HfRhP (P-62m)

This crystal was derived from TaRhP (P-62m) by replacing Ta by Hf.

Method
We optimised the atoms and lattice with plane-wave r2SCAN in our DFT code, keeping the symmetry. We then ran the hybrid HSE06 (our DFT code) on the result. For comparison we relaxed it with PBEsol (our DFT code) and the machine-learned potential MACE-MPA-0.

Computing times, on virtual CPUs of a shared Intel Xeon server
Method | k-points | One run
r2SCAN (our DFT code) | 6×6×9 | 95 s on 1 CPU
PBEsol (our DFT code) | 6×6×9 | 93 s on 1 CPU
revTPSS (VASP) | 6×6×9 | not given
HSE06 (our DFT code) | 6×6×9 | 2.3 min on 8 CPUs
MACE-MPA-0 | n/a | under 1 s on 1 CPU
PBEsol+DMFT (w2dynamics) | 12×8×8 | not given
One run is the wall time to compute the 9-atom cell from scratch, at fixed geometry with those k-points, plus any analysis of its bands, orbitals and charges, which differs between methods. DMFT's k-points and times are for primitive cells, which can have fewer atoms, and one run covers its bands and all the iterations of its loop.

The formation energy's elemental references include orthorhombic P. HSE06 tends to make a metal's bands too wide and its moments too large, so a GGA is often nearer to measurement. The density of states is a broadened average over interpolated bands, and can be 20% or more from the value at the Fermi level itself.

Structure
The crystal is hexagonal (P-62m). Its primitive cell in fractional coordinates:
a, b, c = 6.451, 6.451, 3.757 Å; α, β, γ = 90°, 90°, 120°
P 0 0 0
P 0.6667 0.3333 0.5
P 0.3333 0.6667 0.5
Rh 0 0.2598 0.5
Rh 0.2598 0 0.5
Rh 0.7402 0.7402 0.5
Hf 0 0.5914 0
Hf 0.5914 0 0
Hf 0.4086 0.4086 0

Properties
Property | r2SCAN | HSE06 | PBEsol | MACE-MPA-0
Formation energy (eV/atom) | −1.249 | n/a | −1.253 | −1.176
Volume per atom (Å³) | 15.04 | n/a | 14.76 | 15.17
Bulk modulus (GPa) | n/a | n/a | 220 | 186
Density of states at E_F (states/eV per atom) | 0.37 | 0.27 | 0.40 | n/a
Shear modulus (GPa) | n/a | n/a | 97 | 75
Debye temperature from elasticity (K) | n/a | n/a | 391 | 347
Highest phonon at Γ (cm⁻¹) | n/a | n/a | 360 | 300

It has no band gap in r2SCAN, and the states at the Fermi level are mainly Rh d and Hf d. It has none in HSE06 either. Dynamical mean-field theory (PBEsol+DMFT in w2dynamics; U = 4.5 eV and J = 0.67 eV on Rh d; a static U of 2 eV on P p) describes the paramagnet at 600 K. Such results depend on U and J, and some true Mott insulators stay metals. The paramagnet is a Fermi liquid. It has a mass enhancement of 1.1 and no large unscreened d moment.

Stability
At 0 K, r2SCAN finds no imaginary vibration in a supercell of 144 atoms.